CoZnO2 (P-4m2)

The starting structure is that of ZnO (F-43m), with 1/2 of the Zn replaced by Co in one ordered arrangement.

PBEsol: plane-wave DFT (our DFT code), gave the structure
MACE-MPA-0: machine-learned potential, relaxed for itself
r2SCAN: meta-GGA DFT (our DFT code), at the PBEsol geometry
AM05: plane-wave DFT (VASP), at the PBEsol geometry

Computing times, on virtual CPUs of a shared Intel Xeon (Granite Rapids) server
Method | k-points | One run
PBEsol (our DFT code) | 10×10×10 | 3.6 min on 2 CPUs
r2SCAN (our DFT code) | 10×10×10 | 2.2 min on 2 CPUs
MACE-MPA-0 | n/a | under 1 s on 1 CPU
One run is the wall time to compute the 8-atom cell from scratch, at fixed geometry with those k-points, plus any analysis of its bands, orbitals and charges, which differs between methods.

The density of states is a broadened average over interpolated bands, and can be 20% or more from the value at the Fermi level itself. The orbitals' densities at the program's own Fermi level add up to more than the PBEsol density of states. Two such values in three are over 10% too low, and some by half. Bulk CoZnO2 was computed with one antiparallel order, which can lower its symmetry. At its relaxed geometry under PBEsol, the parallel order ends about 90 meV per magnetic atom higher, and no other order was tried.

{"space_group": "P-4m2 (No. 115)", "abc_angstrom": [3.157, 3.157, 4.585], "angles": [90, 90, 90], "sites": [["O", "2g", 0.5, 0, 0.2449], ["Co", "1a", 0, 0, 0], ["Zn", "1c", 0.5, 0.5, 0.5]]}

Property | Method and value
Band gap (eV) | PBEsol gives 0.00, r2SCAN gives 0.18, AM05 gives 0.00
Formation energy (eV/atom) | PBEsol gives −1.003
Volume per atom (Å³) | PBEsol gives 11.42, MACE-MPA-0 gives 12.36
Bulk modulus (GPa) | MACE-MPA-0 gives 136
Density of states within 0.4 eV of E_F (states/eV per atom) | PBEsol gives 0.28, AM05 gives 0.45

It has no band gap in PBEsol, and the states at the Fermi level are mainly Co d. Local-orbital PBE in the program CP2K disagrees on the density of states within 0.4 eV of E_F, giving 0.13 states/eV per atom.

A sample of this composition has been made, with a cell that fits Fm-3m (Baranov et al., 2011).

At 0 K, MACE-MPA-0 finds no imaginary vibration in a supercell of 64 atoms.